Relaxed structures: MoGe

Films of MoGe with (001) faces were cut to different thicknesses. Each has the bulk's composition, and bare surfaces. The in-plane lattice was held at the bulk's, and all atoms relaxed.

The (001) surface of MoGe (P213), 4.9 Å film, relaxed in PBEsol (GPAW):
8
Lattice="4.9425 0 0 0 4.9425 0 0 0 16.5878" pbc="T T F"
Ge 1.862 2.939 6.732
Ge 4.329 4.474 6.737
Mo 1.849 0.462 7.369
Mo 4.324 2.009 7.363
Mo 3.094 2.933 9.219
Mo 0.619 4.481 9.225
Ge 3.08 0.468 9.856
Ge 0.614 2.003 9.85

The (001) surface of MoGe (P213), 7.4 Å film, relaxed in PBEsol (GPAW):
12
Lattice="4.9425 0 0 0 4.9425 0 0 0 19.0606" pbc="T T F"
Ge 1.693 2.835 6.476
Mo 4.099 2.047 6.819
Ge 4.616 4.577 7.361
Mo 2.077 0.438 7.676
Mo 3.134 3.065 8.851
Ge 0.642 1.976 9.059
Ge 3.113 0.495 10.002
Mo 0.663 4.349 10.21
Mo 4.549 2.033 11.385
Ge 2.145 2.836 11.7
Mo 1.628 0.424 12.242
Ge 4.165 4.579 12.585

The (001) surface of MoGe (P213), 9.9 Å film, relaxed in PBEsol (GPAW):
16
Lattice="4.9425 0 0 0 4.9425 0 0 0 21.5335" pbc="T T F"
Ge 1.607 2.839 6.498
Mo 4.002 2.041 6.791
Ge 4.585 4.574 7.397
Mo 2.059 0.442 7.697
Mo 3.108 3.079 8.873
Ge 0.547 1.96 9.057
Ge 2.94 0.469 10.075
Mo 0.498 4.368 10.082
Mo 4.445 1.896 11.452
Ge 2.003 2.94 11.458
Ge 4.396 4.431 12.476
Mo 1.834 0.608 12.661
Mo 2.884 2.913 13.837
Ge 0.357 2.102 14.136
Mo 0.941 4.512 14.743
Ge 3.336 0.368 15.036
